Relaxed structures: MgCd2Zn4O7

In MgCd2Zn4O7, every Cd atom was replaced by Mn, Ge, Sn or Hg. Each began in the structure of MgCd2Zn4O7, and the atoms and the lattice relaxed within its symmetry.

MgCd2Zn4O7 (R3m), relaxed in r2SCAN:
{"group": "R3m", "cell": {"a": 3.295, "c": 57.847}, "sites": [["Cd", "3a", 0, 0, 0.429], ["Cd", "3a", 0, 0, 0.5733], ["Mg", "3a", 0, 0, 0.2884], ["O", "3a", 0, 0, 0.034], ["O", "3a", 0, 0, 0.1784], ["O", "3a", 0, 0, 0.3223], ["O", "3a", 0, 0, 0.467], ["O", "3a", 0, 0, 0.6113], ["O", "3a", 0, 0, 0.745], ["O", "3a", 0, 0, 0.8893], ["Zn", "3a", 0, 0, 0.0002], ["Zn", "3a", 0, 0, 0.1445], ["Zn", "3a", 0, 0, 0.7115], ["Zn", "3a", 0, 0, 0.8558]]}

MgCd2Zn4O7 (R3m), relaxed in PBEsol:
{"group": "R3m", "cell": {"a": 3.292, "c": 57.702}, "sites": [["Cd", "3a", 0, 0, 0.4267], ["Cd", "3a", 0, 0, 0.571], ["Mg", "3a", 0, 0, 0.7118], ["O", "3a", 0, 0, 0.1106], ["O", "3a", 0, 0, 0.2549], ["O", "3a", 0, 0, 0.3888], ["O", "3a", 0, 0, 0.533], ["O", "3a", 0, 0, 0.6776], ["O", "3a", 0, 0, 0.8216], ["O", "3a", 0, 0, 0.9659], ["Zn", "3a", 0, 0, 0.1442], ["Zn", "3a", 0, 0, 0.2884], ["Zn", "3a", 0, 0, 0.8556], ["Zn", "3a", 0, 0, 0.9998]]}

MgMn2Zn4O7 (R3m), spin-polarized, not the ground state, relaxed in PBEsol:
{"group": "R3m", "cell": {"a": 3.253, "c": 55.623}, "sites": [["Mg", "3a", 0, 0, 0.7138], ["Mn", "3a", 0, 0, 0.428], ["Mn", "3a", 0, 0, 0.5713], ["O", "3a", 0, 0, 0.1079], ["O", "3a", 0, 0, 0.2509], ["O", "3a", 0, 0, 0.3919], ["O", "3a", 0, 0, 0.5351], ["O", "3a", 0, 0, 0.6784], ["O", "3a", 0, 0, 0.8214], ["O", "3a", 0, 0, 0.9644], ["Zn", "3a", 0, 0, 0.1435], ["Zn", "3a", 0, 0, 0.2866], ["Zn", "3a", 0, 0, 0.8568], ["Zn", "3a", 0, 0, 0.9999]]}

MgGe2Zn4O7 (R3m), unstable to distortion according to a learned potential, relaxed in PBEsol:
{"group": "R3m", "cell": {"a": 3.238, "c": 59.394}, "sites": [["Ge", "3a", 0, 0, 0.4272], ["Ge", "3a", 0, 0, 0.5716], ["Mg", "3a", 0, 0, 0.7107], ["O", "3a", 0, 0, 0.1113], ["O", "3a", 0, 0, 0.2558], ["O", "3a", 0, 0, 0.3869], ["O", "3a", 0, 0, 0.5316], ["O", "3a", 0, 0, 0.6766], ["O", "3a", 0, 0, 0.8216], ["O", "3a", 0, 0, 0.9661], ["Zn", "3a", 0, 0, 0], ["Zn", "3a", 0, 0, 0.1453], ["Zn", "3a", 0, 0, 0.2898], ["Zn", "3a", 0, 0, 0.8555]]}

MgSn2Zn4O7 (R3m), unstable to distortion according to a learned potential, relaxed in PBEsol:
{"group": "R3m", "cell": {"a": 3.253, "c": 60.89}, "sites": [["Mg", "3a", 0, 0, 0.7095], ["O", "3a", 0, 0, 0.1129], ["O", "3a", 0, 0, 0.2581], ["O", "3a", 0, 0, 0.3856], ["O", "3a", 0, 0, 0.5305], ["O", "3a", 0, 0, 0.6766], ["O", "3a", 0, 0, 0.8217], ["O", "3a", 0, 0, 0.9671], ["Sn", "3a", 0, 0, 0.4257], ["Sn", "3a", 0, 0, 0.5709], ["Zn", "3a", 0, 0, 0.1458], ["Zn", "3a", 0, 0, 0.2909], ["Zn", "3a", 0, 0, 0.8547], ["Zn", "3a", 0, 0, 0]]}

MgHg2Zn4O7 (R3m), relaxed in PBEsol:
{"group": "R3m", "cell": {"a": 3.276, "c": 59.101}, "sites": [["Hg", "3a", 0, 0, 0.4302], ["Hg", "3a", 0, 0, 0.5751], ["Mg", "3a", 0, 0, 0.2889], ["O", "3a", 0, 0, 0.0331], ["O", "3a", 0, 0, 0.1779], ["O", "3a", 0, 0, 0.3222], ["O", "3a", 0, 0, 0.4677], ["O", "3a", 0, 0, 0.6125], ["O", "3a", 0, 0, 0.7431], ["O", "3a", 0, 0, 0.8881], ["Zn", "3a", 0, 0, 0.0001], ["Zn", "3a", 0, 0, 0.1449], ["Zn", "3a", 0, 0, 0.7107], ["Zn", "3a", 0, 0, 0.8556]]}

MgMn2Zn4O7 (R3m), held on the lattice of MgCd2Zn4O7, spin-polarized, relaxed in r2SCAN:
{"group": "R3m", "cell": {"a": 3.295, "c": 57.847}, "sites": [["Mg", "3a", 0, 0, 0.2866], ["Mn", "3a", 0, 0, 0.4288], ["Mn", "3a", 0, 0, 0.5722], ["O", "3a", 0, 0, 0.0351], ["O", "3a", 0, 0, 0.1783], ["O", "3a", 0, 0, 0.3215], ["O", "3a", 0, 0, 0.465], ["O", "3a", 0, 0, 0.6083], ["O", "3a", 0, 0, 0.7483], ["O", "3a", 0, 0, 0.8915], ["Zn", "3a", 0, 0, 0.0004], ["Zn", "3a", 0, 0, 0.1436], ["Zn", "3a", 0, 0, 0.7135], ["Zn", "3a", 0, 0, 0.8568]]}

MgMn2Zn4O7 (R3m), held on the lattice of MgCd2Zn4O7, spin-polarized, relaxed in PBEsol:
{"group": "R3m", "cell": {"a": 3.292, "c": 57.701}, "sites": [["Mg", "3a", 0, 0, 0.7137], ["Mn", "3a", 0, 0, 0.4279], ["Mn", "3a", 0, 0, 0.571], ["O", "3a", 0, 0, 0.1081], ["O", "3a", 0, 0, 0.251], ["O", "3a", 0, 0, 0.3922], ["O", "3a", 0, 0, 0.5354], ["O", "3a", 0, 0, 0.6786], ["O", "3a", 0, 0, 0.8217], ["O", "3a", 0, 0, 0.9646], ["Zn", "3a", 0, 0, 0.1433], ["Zn", "3a", 0, 0, 0.2864], ["Zn", "3a", 0, 0, 0.8565], ["Zn", "3a", 0, 0, 0.9996]]}
